Relaxed structures: ZrAg5Sn2

In ZrAg5Sn2, every Zr atom was replaced by Nb or Hf. Each began in the structure of ZrAg5Sn2, and the atoms and the lattice relaxed within its symmetry.

ZrAg5Sn2 (Pmm2), relaxed in vdW-DF-C09 (SIESTA):
{"group": "Pmm2", "cell": {"a": 4.752, "b": 6.004, "c": 5.341}, "sites": [["Ag", "1c", 0.5, 0, 0.3421], ["Ag", "2g", 0, 0.2455, 0.1613], ["Ag", "2h", 0.5, 0.248, 0.8461], ["Sn", "1a", 0, 0, 0.6745], ["Sn", "1d", 0.5, 0.5, 0.3115], ["Zr", "1b", 0, 0.5, 0.657]]}

NbAg5Sn2 (Pmm2), unstable to distortion according to a learned potential, relaxed in PBEsol (VASP):
{"group": "Pmm2", "cell": {"a": 4.65, "b": 5.804, "c": 5.416}, "sites": [["Ag", "1c", 0.5, 0, 0.3393], ["Ag", "2g", 0, 0.2516, 0.1528], ["Ag", "2h", 0.5, 0.255, 0.8504], ["Nb", "1b", 0, 0.5, 0.6432], ["Sn", "1a", 0, 0, 0.6756], ["Sn", "1d", 0.5, 0.5, 0.3355]]}

NbAg5Sn2 (Pmm2), unstable to distortion according to a learned potential, relaxed in vdW-DF-C09 (SIESTA):
{"group": "Pmm2", "cell": {"a": 4.694, "b": 5.833, "c": 5.407}, "sites": [["Ag", "1c", 0.5, 0, 0.3357], ["Ag", "2g", 0, 0.2517, 0.1523], ["Ag", "2h", 0.5, 0.2544, 0.851], ["Nb", "1b", 0, 0.5, 0.6467], ["Sn", "1a", 0, 0, 0.6714], ["Sn", "1d", 0.5, 0.5, 0.3397]]}

HfAg5Sn2 (Pmm2), relaxed in PBEsol (VASP):
{"group": "Pmm2", "cell": {"a": 4.708, "b": 5.936, "c": 5.351}, "sites": [["Ag", "1c", 0.5, 0, 0.3447], ["Ag", "2g", 0, 0.2477, 0.1604], ["Ag", "2h", 0.5, 0.2517, 0.8449], ["Hf", "1b", 0, 0.5, 0.6532], ["Sn", "1a", 0, 0, 0.6782], ["Sn", "1d", 0.5, 0.5, 0.3133]]}

HfAg5Sn2 (Pmm2), relaxed in vdW-DF-C09 (SIESTA):
{"group": "Pmm2", "cell": {"a": 4.747, "b": 5.956, "c": 5.361}, "sites": [["Ag", "1c", 0.5, 0, 0.3401], ["Ag", "2g", 0, 0.2476, 0.1595], ["Ag", "2h", 0.5, 0.251, 0.8461], ["Hf", "1b", 0, 0.5, 0.6558], ["Sn", "1a", 0, 0, 0.6743], ["Sn", "1d", 0.5, 0.5, 0.3186]]}
